Al5N2P2Sb (R3m)

Al5N2P2Sb was derived from Ga5N2P2Sb (R3m; itself made from GaP by substitution) by replacing Ga by Al.

The geometry is from r2SCAN (VASP, 520 eV cutoff) under symmetry constraints. Single-point runs followed with the hybrid HSE06 (VASP). Values from PBEsol (VASP) and the machine-learned potential SevenNet-0 follow a separate relaxation.

Computing times, on virtual CPUs of a shared Intel Xeon server
Method | k-points | One run
r2SCAN (VASP) | 9×9×9 | 4.7 min on 2 CPUs
PBEsol (VASP) | 9×9×9 | 3.1 min on 1 CPU
mBEEF (VASP) | 9×9×9 | 4.3 min on 2 CPUs
HSE06 (VASP) | 8×8×8 | 78 min on 16 CPUs
SevenNet-0 | n/a | under 1 s on 1 CPU
One run is the wall time to compute the 10-atom cell from scratch, at fixed geometry with those k-points, plus any analysis of its bands, orbitals and charges, which differs between methods. HSE06 (VASP) takes its exact exchange from every second k-point along each axis.

In a related crystal, the density of states at E_F still moved on a denser k-mesh. The formation energy's elemental references include orthorhombic P. HSE06 tends to make a metal's bands too wide and its moments too large, so a GGA is often nearer to measurement. The density of states is a broadened average over interpolated bands, and can be 20% or more from the value at the Fermi level itself.

data_Al5N2P2Sb
_symmetry_space_group_name_H-M 'R3m'
_symmetry_Int_Tables_number 160
_cell_length_a 3.586
_cell_length_b 3.586
_cell_length_c 46.528
_cell_angle_alpha 90
_cell_angle_beta 90
_cell_angle_gamma 120
loop_
_atom_site_label
_atom_site_fract_x
_atom_site_fract_y
_atom_site_fract_z
N1 0 0 0.1538
N2 0 0 0.3468
P1 0 0 0.9527
P2 0 0 0.5487
Al1 0 0 0.0031
Al2 0 0 0.5993
Al3 0 0 0.1949
Al4 0 0 0.811
Al5 0 0 0.3867
Sb1 0 0 0.753

Formation energy (eV/atom): r2SCAN gives −0.528, PBEsol gives −0.433, SevenNet-0 gives −0.494
Volume per atom (Å³): r2SCAN gives 17.28, PBEsol gives 17.13, SevenNet-0 gives 17.37
Bulk modulus (GPa): SevenNet-0 gives 77
Density of states at E_F (states/eV per atom): r2SCAN gives 0.20, HSE06 gives 0.12, PBEsol gives 0.18

It has no band gap in r2SCAN. It has none in HSE06 either.

At 0 K, SevenNet-0 finds no imaginary vibration in a supercell of 40 atoms.